Relaxed structures: Mg3TaO4

In Mg3TaO4, every O atom was replaced by S or Se. Each began in the structure of Mg3TaO4, and the atoms and the lattice relaxed within its symmetry.

Mg3TaO4 (Cmmm), unstable to distortion according to a learned potential, relaxed in PBEsol (VASP):
{"group": "Cmmm", "cell": {"a": 6.223, "b": 8.734, "c": 2.892}, "sites": [["Mg", "2a", 0, 0, 0], ["Mg", "4f", 0.25, 0.25, 0.5], ["O", "4h", 0.2295, 0, 0.5], ["O", "4i", 0, 0.2432, 0], ["Ta", "2b", 0, 0.5, 0]]}

Mg3TaS4 (Cmmm), unstable to distortion according to a learned potential, relaxed in PBEsol (VASP):
{"group": "Cmmm", "cell": {"a": 7.464, "b": 10.313, "c": 3.46}, "sites": [["Mg", "2a", 0, 0, 0], ["Mg", "4f", 0.25, 0.25, 0.5], ["S", "4h", 0.2466, 0.5, 0.5], ["S", "4i", 0, 0.2534, 0], ["Ta", "2b", 0, 0.5, 0]]}

Mg3TaSe4 (Cmmm), unstable to distortion according to a learned potential, relaxed in PBEsol (VASP):
{"group": "Cmmm", "cell": {"a": 7.911, "b": 10.866, "c": 3.626}, "sites": [["Mg", "2a", 0, 0, 0], ["Mg", "4f", 0.25, 0.25, 0.5], ["Se", "4h", 0.2448, 0.5, 0.5], ["Se", "4i", 0, 0.255, 0], ["Ta", "2b", 0, 0.5, 0]]}
